Relaxed structures: Ge3N4

One point defect at a time was put into Ge3N4: N vacancy (site 1 of 4); Ge vacancy (site 1 of 2); N interstitial. The perfect cell has 28 atoms. Its lattice was held, and the atoms relaxed.

A neutral N vacancy (site 1 of 4) in Ge3N4 (P31c), 28-atom cell, relaxed in LDA (Quantum ESPRESSO):
27
Lattice="0 0 5.9078 8.1719 0 0 -4.086 7.0771 0" pbc="T T T"
N -1.232 2.714 0
Ge 0.347 1.791 0.147
Ge -2.632 5.891 0.135
Ge 2.401 6.516 0.104
N -4.014 7.071 0.27
N 4.087 2.363 0.997
Ge 3.823 0.58 1.294
Ge 2.675 3.479 1.345
Ge 5.757 3.01 1.376
N 5.554 0.019 1.584
N 1.294 2.294 1.606
N -2.765 4.806 1.601
N 2.858 0.238 2.837
N 6.382 2.392 3.011
N 2.885 4.341 2.951
Ge 1.294 1.189 3.071
Ge 4.439 5.3 3.094
Ge 6.277 0.534 3.219
N 3.983 7.074 3.18
N 0.055 4.739 3.931
Ge -0.188 6.557 4.155
Ge -1.387 3.631 4.309
Ge 1.7 4.023 4.303
N 1.28 2.255 4.545
N -2.742 4.841 4.548
N -1.04 6.8 5.799
N 2.373 4.659 5.885

A neutral N interstitial in Ge3N4 (P31c), 28-atom cell, spin-polarized, relaxed in LDA (Quantum ESPRESSO):
{"group": "P3", "cell": {"a": 8.172, "c": 5.908}, "sites": [["Ge", "3d", 0.0957, 0.2513, 0.7289], ["Ge", "3d", 0.1706, 0.4072, 0.2299], ["Ge", "3d", 0.414, 0.2486, 0.0231], ["Ge", "3d", 0.4992, 0.4187, 0.5245], ["N", "1a", 0, 0, 0.6639], ["N", "1b", "1/3", "2/3", 0.1056], ["N", "1b", "1/3", "2/3", 0.8844], ["N", "1c", "2/3", "1/3", 0.0248], ["N", "1c", "2/3", "1/3", 0.5223], ["N", "3d", 0.0081, 0.2833, 0.0012], ["N", "3d", 0.0533, 0.3771, 0.5013], ["N", "3d", 0.3449, 0.3198, 0.7652], ["N", "3d", 0.3526, 0.3413, 0.2682]]}
